Relaxed structures: In3GaAl2Sb6

One point defect at a time was put into In3GaAl2Sb6: In vacancy (site 1 of 2); In vacancy (site 2 of 2); Sb vacancy (next to 1 Al, 1 Ga and 2 In). The perfect cell has 24 atoms. Its lattice was held, and the atoms relaxed.

In3GaAl2Sb6 (P2), relaxed in r2SCAN+D4:
{"group": "P2", "cell": {"a": 6.328, "b": 6.347, "c": 9.995, "beta": 108.45}, "sites": [["Al", "2e", 0.3335, 0.0001, 0.667], ["Ga", "1a", 0, 0, 0], ["In", "1c", 0.5, 0.4999, 0], ["In", "2e", 0.1664, 0.5001, 0.3328], ["Sb", "1b", 0, 0.2336, 0.5], ["Sb", "1d", 0.5, 0.7665, 0.5], ["Sb", "2e", 0.1663, 0.7674, 0.8339], ["Sb", "2e", 0.3322, 0.2325, 0.1661]]}

A neutral In vacancy (site 1 of 2) in In3GaAl2Sb6 (P2), 24-atom cell, relaxed in r2SCAN:
23
Lattice="6.3471 -0.0003 6.3763 -6.3471 0.0003 6.3763 3.1739 -9.5148 0" pbc="T T T"
Sb 1.725 -7.764 1.499
Sb 1.585 -1.579 1.471
In 0.137 -9.499 3.137
In 6.165 -9.386 3.252
In 0.186 -3.289 3.253
Sb 1.825 -5.033 4.846
Sb -1.553 -7.985 4.857
Sb 4.514 -7.662 4.857
Sb -1.483 -1.626 4.889
Sb 4.667 -1.534 4.885
Ga 3.181 -9.452 6.382
Ga 9.491 -9.487 6.377
Al 0.014 -6.372 6.37
Al 6.334 -6.32 6.372
Al -3.146 -3.197 6.375
Al 3.17 -3.233 6.381
Sb 1.581 -1.58 7.848
Sb 1.553 -7.952 7.916
Sb -1.717 -4.933 7.879
Sb 4.802 -4.736 7.925
In -0.14 -3.186 9.509
In 3.174 -6.347 9.583
Sb 1.546 -4.707 11.226

A neutral In vacancy (site 1 of 2) in In3GaAl2Sb6 (P2), 24-atom cell, relaxed in PBEsol:
23
Lattice="6.3215 -0.0006 6.3391 -6.3215 0.0006 6.3391 3.1617 -9.4738 0" pbc="T T T"
Ga 3.125 -9.427 0.021
Sb 1.581 -1.57 1.462
Sb 1.776 -7.669 1.553
In 0.152 -9.466 3.109
In 6.126 -9.328 3.241
In 0.205 -3.288 3.242
Sb -1.534 -7.952 4.828
Sb 4.441 -7.571 4.777
Sb 1.876 -5.074 4.757
Sb -1.469 -1.635 4.865
Sb 4.642 -1.509 4.86
Ga 3.172 -9.392 6.327
Al 0.014 -6.305 6.331
Al 6.309 -6.324 6.333
Al 3.15 -3.238 6.322
Al -3.12 -3.206 6.361
Sb 1.572 -1.574 7.784
Sb 1.539 -7.91 7.863
Sb -1.775 -4.986 7.907
Sb 4.791 -4.718 7.875
In -0.16 -3.167 9.442
In 3.162 -6.32 9.532
Sb 1.529 -4.681 11.158

A neutral In vacancy (site 1 of 2) in In3GaAl2Sb6 (P2), 24-atom cell, relaxed in r2SCAN+D4:
23
Lattice="6.3281 0.0001 6.3468 -6.3281 -0.0001 6.3468 3.1639 -9.4809 0" pbc="T T T"
Sb 1.734 -7.716 1.508
Sb 1.581 -1.574 1.464
In 0.142 -9.47 3.118
In 6.137 -9.346 3.24
In 0.196 -3.285 3.241
Sb -1.543 -7.958 4.834
Sb 4.48 -7.614 4.822
Sb 1.839 -5.036 4.811
Sb -1.476 -1.628 4.868
Sb 4.65 -1.518 4.865
Ga 3.168 -9.413 6.347
Al 0.015 -6.342 6.341
Al 6.313 -6.301 6.341
Al 3.163 -3.225 6.346
Ga 9.463 -9.445 6.352
Al -3.134 -3.195 6.351
Sb 1.575 -1.575 7.802
Sb 1.546 -7.923 7.88
Sb -1.73 -4.941 7.863
Sb 4.789 -4.718 7.89
In 3.165 -6.325 9.541
In -0.148 -3.171 9.46
Sb 1.536 -4.686 11.173

A neutral In vacancy (site 2 of 2) in In3GaAl2Sb6 (P2), 24-atom cell, relaxed in r2SCAN:
23
Lattice="6.3471 -0.0003 6.3763 -6.3471 0.0003 6.3763 3.1739 -9.5148 0" pbc="T T T"
Sb 1.632 -7.915 1.54
Sb 1.715 -1.391 1.507
In 0.14 -3.152 3.134
In -3.174 0 3.207
In 3.36 -6.475 3.251
Sb 4.994 -8.223 4.849
Sb 4.527 -1.292 4.849
Sb -1.634 -7.884 4.859
Sb 1.686 -4.81 4.882
Sb -1.539 -1.631 4.859
Ga 9.507 -9.493 6.373
Al 0.027 -6.377 6.378
Al 6.345 -6.41 6.377
Al -3.2 -3.138 6.378
Al 3.176 -3.105 6.377
Ga 0.014 -0.022 6.373
Sb 4.761 -4.758 7.849
Sb 1.459 -8.124 7.883
Sb -1.587 -4.757 7.855
Sb 1.542 -1.6 7.916
In 3.034 -6.363 9.511
In -0.187 -3.04 9.627
Sb 1.488 -4.705 11.258

A neutral In vacancy (site 2 of 2) in In3GaAl2Sb6 (P2), 24-atom cell, relaxed in PBEsol:
23
Lattice="6.3215 -0.0006 6.3391 -6.3215 0.0006 6.3391 3.1617 -9.4738 0" pbc="T T T"
Sb 1.633 -7.886 1.527
Sb 1.759 -1.323 1.558
In 0.156 -3.146 3.106
In 3.365 -6.462 3.238
In -3.161 0 3.194
Sb 5.022 -8.247 4.772
Sb -1.638 -7.846 4.829
Sb -1.522 -1.628 4.829
Sb 4.461 -1.227 4.772
Sb 1.69 -4.804 4.855
Ga 3.174 -9.468 6.334
Al 6.312 -6.401 6.323
Al 3.171 -3.074 6.323
Ga 6.309 -0.006 6.334
Al 0.039 -6.367 6.359
Al -3.199 -3.106 6.359
Sb -1.58 -4.737 7.808
Sb 4.742 -4.737 7.79
Sb 1.402 -8.151 7.897
Sb 1.528 -1.588 7.867
In 3.006 -6.328 9.445
In -0.204 -3.012 9.577
Sb 1.471 -4.67 11.194

A neutral In vacancy (site 2 of 2) in In3GaAl2Sb6 (P2), 24-atom cell, relaxed in r2SCAN+D4:
23
Lattice="6.3281 0.0001 6.3468 -6.3281 -0.0001 6.3468 3.1639 -9.4809 0" pbc="T T T"
Sb 1.63 -7.887 1.534
Sb 1.724 -1.368 1.514
In 0.146 -3.145 3.116
In 3.361 -6.459 3.238
In -3.164 0 3.194
Sb 4.997 -8.214 4.817
Sb -1.634 -7.853 4.835
Sb -1.53 -1.628 4.835
Sb 4.495 -1.267 4.817
Sb 1.686 -4.8 4.86
Ga 9.478 -9.464 6.343
Al 6.327 -6.391 6.344
Al 3.165 -3.09 6.344
Ga 0.014 -0.017 6.343
Al 0.029 -6.359 6.352
Al -3.193 -3.122 6.352
Sb -1.582 -4.74 7.816
Sb 4.746 -4.74 7.807
Sb 1.44 -8.113 7.861
Sb 1.534 -1.594 7.881
In 3.017 -6.336 9.463
In -0.197 -3.022 9.584
Sb 1.478 -4.681 11.206

A neutral Sb vacancy (next to 1 Al, 1 Ga and 2 In) in In3GaAl2Sb6 (P2), 24-atom cell, relaxed in r2SCAN:
23
Lattice="6.3471 -0.0003 6.3763 -6.3471 0.0003 6.3763 3.1739 -9.5148 0" pbc="T T T"
Ga 0.037 -0.081 0.065
Sb 1.592 -7.939 1.46
Sb 1.726 -1.43 1.633
In 0.004 -3.17 3.142
In 0.048 -9.451 3.236
In 3.122 -6.417 3.235
Sb -1.708 -7.951 4.855
Sb 4.873 -7.923 4.85
Sb 1.589 -4.751 4.934
Sb -1.579 -1.594 4.933
Sb 4.712 -1.494 4.889
Al -0.379 -6.063 6.128
Ga 0.374 -0.278 6.13
Al 6.31 -6.279 6.447
Al 3.254 -3.201 6.43
Al -3.247 -3.137 6.436
Sb 4.617 -4.906 8.015
Sb -1.662 -4.694 7.981
Sb 1.66 -1.651 7.97
In 0.458 -9.052 9.327
In 2.713 -6.784 9.341
In 0 -3.165 9.706
Sb 1.633 -4.833 11.274

A neutral Sb vacancy (next to 1 Al, 1 Ga and 2 In) in In3GaAl2Sb6 (P2), 24-atom cell, relaxed in PBEsol:
23
Lattice="6.3215 -0.0006 6.3391 -6.3215 0.0006 6.3391 3.1617 -9.4738 0" pbc="T T T"
Sb 1.617 -7.917 1.458
Sb 1.706 -1.444 1.604
In 0.018 -9.392 3.203
In 0.036 -3.204 3.199
In 3.037 -6.342 3.293
Sb 4.894 -7.881 4.741
Sb 4.563 -1.347 4.677
Sb -1.683 -7.928 4.897
Sb -1.578 -1.574 4.892
Sb 1.475 -4.838 5.068
Ga 0.482 -0.355 5.995
Al 3.229 -3.154 6.279
Ga 6.299 -0.152 6.336
Al 6.307 -6.291 6.406
Al -3.188 -3.142 6.414
Al -0.175 -6.448 6.559
Sb 4.633 -4.819 7.901
Sb 1.666 -1.679 7.921
Sb -1.671 -4.739 7.962
In 0.392 -8.702 8.915
In 2.82 -6.594 9.413
In -0.092 -3.113 9.627
Sb 1.567 -4.73 11.222

A neutral Sb vacancy (next to 1 Al, 1 Ga and 2 In) in In3GaAl2Sb6 (P2), 24-atom cell, relaxed in r2SCAN+D4:
23
Lattice="6.3281 0.0001 6.3468 -6.3281 -0.0001 6.3468 3.1639 -9.4809 0" pbc="T T T"
Ga 0.032 -0.084 0.062
Sb 1.588 -7.911 1.453
Sb 1.718 -1.43 1.624
In 0.003 -3.159 3.139
In 0.048 -9.416 3.225
In 3.111 -6.393 3.225
Sb -1.709 -7.921 4.831
Sb 4.864 -7.896 4.824
Sb 1.582 -4.74 4.922
Sb -1.575 -1.582 4.92
Sb 4.689 -1.479 4.856
Al -0.368 -6.062 6.122
Ga 0.368 -0.263 6.115
Al 6.296 -6.255 6.413
Al 3.243 -3.183 6.397
Al -3.236 -3.132 6.404
Sb 1.654 -1.643 7.938
Sb 4.606 -4.884 7.976
Sb -1.656 -4.679 7.95
In 0.456 -9.011 9.257
In 2.705 -6.765 9.276
In -0.002 -3.153 9.665
Sb 1.635 -4.823 11.212
